Relaxed structures: HfNi3Ge2

Films of HfNi3Ge2 with (10-10) faces were cut to different thicknesses. Each has the bulk's composition, and bare surfaces. Indices refer to the conventional cell of the ordered crystal (P63/mmc). The in-plane lattice was held at the bulk's, and all atoms relaxed.

HfNi3Ge2 (P63/mmc), relaxed in PBEsol:
{"group": "P6_3/mmc", "cell": {"a": 4.035, "c": 11.203}, "sites": [["Ge", "4f", "1/3", "2/3", 0.5935], ["Hf", "2b", 0, 0, 0.25], ["Ni", "2a", 0, 0, 0], ["Ni", "4f", "1/3", "2/3", 0.128]]}

The (10-10) surface of HfNi3Ge2 (P63/mmc), 3.5 Å film, relaxed in r2SCAN:
12
Lattice="4.0424 0 0 0 11.288 0 0 0 15.3296" pbc="T T F"
Ge 0 6.415 6.504
Ge 0 10.517 6.504
Ni 0 1.635 6.663
Ni 0 4.009 6.663
Hf 2.021 8.466 7.455
Ni 2.021 0 7.665
Ni 2.021 5.644 7.665
Hf 2.021 2.822 7.874
Ni 0 7.279 8.666
Ni 0 9.652 8.666
Ge 0 0.771 8.825
Ge 0 4.873 8.825

The (10-10) surface of HfNi3Ge2 (P63/mmc), 3.5 Å film, relaxed in PBEsol:
12
Lattice="4.035 0 0 0 11.2034 0 0 0 15.3296" pbc="T T F"
Ge 0 6.384 6.495
Ge 0 10.422 6.495
Ni 0 1.617 6.662
Ni 0 3.985 6.662
Hf 2.017 8.403 7.468
Ni 2.017 0 7.665
Ni 2.017 5.602 7.665
Hf 2.017 2.801 7.862
Ni 0 7.219 8.667
Ni 0 9.586 8.667
Ge 0 0.782 8.834
Ge 0 4.82 8.834

The (10-10) surface of HfNi3Ge2 (P63/mmc), 7.0 Å film, relaxed in r2SCAN:
24
Lattice="4.0424 0 0 0 11.288 0 0 0 18.8241" pbc="T T F"
Ge 0 6.476 6.548
Ge 0 10.456 6.548
Ni 0 1.565 6.552
Ni 0 4.078 6.552
Hf 2.021 2.822 7.591
Hf 2.021 8.466 7.575
Ni 2.021 5.728 7.739
Ni 2.021 11.204 7.739
Ge 0 1.003 8.796
Ge 0 4.641 8.796
Ni 0 7.166 8.87
Ni 0 9.766 8.87
Ni 2.021 1.522 9.954
Ni 2.021 4.122 9.954
Ge 2.021 6.647 10.029
Ge 2.021 10.285 10.029
Ni 0 0.084 11.085
Ni 0 5.56 11.085
Hf 0 2.822 11.249
Hf 0 8.466 11.233
Ge 2.021 0.832 12.276
Ge 2.021 4.812 12.276
Ni 2.021 7.209 12.272
Ni 2.021 9.722 12.272

The (10-10) surface of HfNi3Ge2 (P63/mmc), 7.0 Å film, relaxed in PBEsol:
24
Lattice="4.035 0 0 0 11.2034 0 0 0 18.8241" pbc="T T F"
Ge 0 6.438 6.546
Ge 0 10.368 6.546
Ni 0 1.553 6.565
Ni 0 4.049 6.565
Hf 2.017 2.801 7.596
Hf 2.017 8.403 7.57
Ni 2.017 5.669 7.733
Ni 2.017 11.136 7.733
Ge 0 1.016 8.814
Ge 0 4.586 8.814
Ni 0 7.114 8.86
Ni 0 9.691 8.86
Ni 2.017 1.513 9.964
Ni 2.017 4.089 9.964
Ge 2.017 6.618 10.01
Ge 2.017 10.187 10.01
Ni 0 0.068 11.091
Ni 0 5.534 11.091
Hf 0 8.403 11.228
Hf 0 2.801 11.254
Ge 2.017 0.836 12.279
Ge 2.017 4.766 12.279
Ni 2.017 7.155 12.259
Ni 2.017 9.65 12.259

The (10-10) surface of HfNi3Ge2 (P63/mmc), 10.5 Å film, relaxed in r2SCAN:
36
Lattice="4.0424 0 0 0 11.288 0 0 0 22.3185" pbc="T T F"
Ge 0 6.461 6.512
Ge 0 10.471 6.512
Ni 0 1.575 6.563
Ni 0 4.069 6.563
Hf 2.021 8.466 7.505
Hf 2.021 2.822 7.64
Ni 2.021 5.743 7.776
Ni 2.021 11.189 7.776
Ge 0 0.952 8.788
Ge 0 4.692 8.788
Ni 0 7.173 8.842
Ni 0 9.759 8.842
Ni 2.021 1.459 9.968
Ni 2.021 4.184 9.968
Ge 2.021 6.738 10.007
Ge 2.021 10.194 10.007
Hf 0 2.822 11.076
Ni 0 0 11.159
Ni 0 5.644 11.159
Hf 0 8.466 11.243
Ge 2.021 1.094 12.312
Ge 2.021 4.55 12.312
Ni 2.021 7.103 12.35
Ni 2.021 9.828 12.35
Ni 0 1.529 13.477
Ni 0 4.115 13.477
Ge 0 6.596 13.531
Ge 0 10.336 13.531
Ni 2.021 0.099 14.542
Ni 2.021 5.545 14.542
Hf 2.021 8.466 14.679
Hf 2.021 2.822 14.813
Ge 0 0.817 15.806
Ge 0 4.827 15.806
Ni 0 7.219 15.756
Ni 0 9.713 15.756

The (10-10) surface of HfNi3Ge2 (P63/mmc), 10.5 Å film, relaxed in PBEsol:
36
Lattice="4.035 0 0 0 11.2034 0 0 0 22.3185" pbc="T T F"
Ge 0 6.422 6.514
Ge 0 10.383 6.514
Ni 0 1.564 6.572
Ni 0 4.038 6.572
Hf 2.017 8.403 7.517
Hf 2.017 2.801 7.644
Ni 2.017 5.688 7.779
Ni 2.017 11.117 7.779
Ge 0 0.961 8.801
Ge 0 4.64 8.801
Ni 0 7.12 8.838
Ni 0 9.685 8.838
Ni 2.017 1.456 9.973
Ni 2.017 4.145 9.973
Ge 2.017 6.695 10.005
Ge 2.017 10.11 10.005
Hf 0 2.801 11.085
Ni 0 0 11.159
Ni 0 5.602 11.159
Hf 0 8.403 11.234
Ge 2.017 1.093 12.313
Ge 2.017 4.508 12.313
Ni 2.017 7.058 12.345
Ni 2.017 9.747 12.345
Ni 0 1.518 13.481
Ni 0 4.083 13.481
Ge 0 6.563 13.517
Ge 0 10.242 13.517
Ni 2.017 0.086 14.539
Ni 2.017 5.515 14.539
Hf 2.017 8.403 14.675
Hf 2.017 2.801 14.802
Ni 0 7.166 15.747
Ni 0 9.64 15.747
Ge 0 0.82 15.805
Ge 0 4.782 15.805
